Crystal record: LaHgHfAs3 (P21/m)

LaHgHfAs3 was derived from LaZnHfAs3 (P21/m) by replacing Zn by Hg.

r2SCAN: meta-GGA DFT (our DFT code), gave the structure
PBEsol: plane-wave DFT (our DFT code), relaxed for itself
PET-OMat-S: machine-learned potential, relaxed for itself
TM: meta-GGA DFT (VASP), at the r2SCAN geometry

Computing times, on virtual CPUs of a shared AMD EPYC server
Method | k-points | One run
r2SCAN (our DFT code) | 5×9×4 | 87 s on 2 CPUs
PBEsol (our DFT code) | 5×9×4 | 94 s on 1 CPU
TM (VASP) | 5×9×4 | not given
HSE06 (our DFT code) | 5×9×4 | 68 s on 12 CPUs
HSE03 (our DFT code) | 5×9×4 | 69 s on 12 CPUs
PET-OMat-S | n/a | under 1 s on 1 CPU
One run is the wall time to compute the 12-atom cell from scratch, at fixed geometry with those k-points, plus any analysis of its bands, orbitals and charges, which differs between methods.

An atom moved by 1.1 Å as the cell relaxed, so its bonds may not be those that it was built with. TM is Tao and Mo's meta-GGA, which comes from an expansion of the density matrix. The density of states is a broadened average over interpolated bands, and can be 20% or more from the value at the Fermi level itself.

Property | Method and value
Formation energy (eV/atom) | r2SCAN gives −0.939, PBEsol gives −0.824, PET-OMat-S gives −0.777
Volume per atom (Å³) | r2SCAN gives 23.53, PBEsol gives 22.30, PET-OMat-S gives 23.62
Bulk modulus (GPa) | PBEsol gives 75, PET-OMat-S gives 60
Density of states within 0.4 eV of E_F (states/eV per atom) | r2SCAN gives 0.22, PBEsol gives 0.29, TM gives 0.26
Shear modulus (GPa) | PBEsol gives 39, PET-OMat-S gives 30
Debye temperature from elasticity (K) | PBEsol gives 242, PET-OMat-S gives 215

It has no band gap in r2SCAN. It has none in HSE06 or HSE03 either.

At 0 K, r2SCAN finds no imaginary vibration at the zone centre.

The crystal is monoclinic (P21/m). Its primitive cell in POSCAR format:
LaHgHfAs3
1.0
7.8487 0 0.0334
0 3.9726 0
-2.2689 0 9.0447
Hg As La Hf
2 6 2 2
Direct
0.1275 0.75 0.5726
0.8725 0.25 0.4274
0.0956 0.75 0.8572
0.9044 0.25 0.1428
0.5669 0.75 0.8615
0.4331 0.25 0.1385
0.6078 0.75 0.4727
0.3922 0.25 0.5273
0.2106 0.75 0.2456
0.7894 0.25 0.7544
0.6676 0.75 0.151
0.3324 0.25 0.849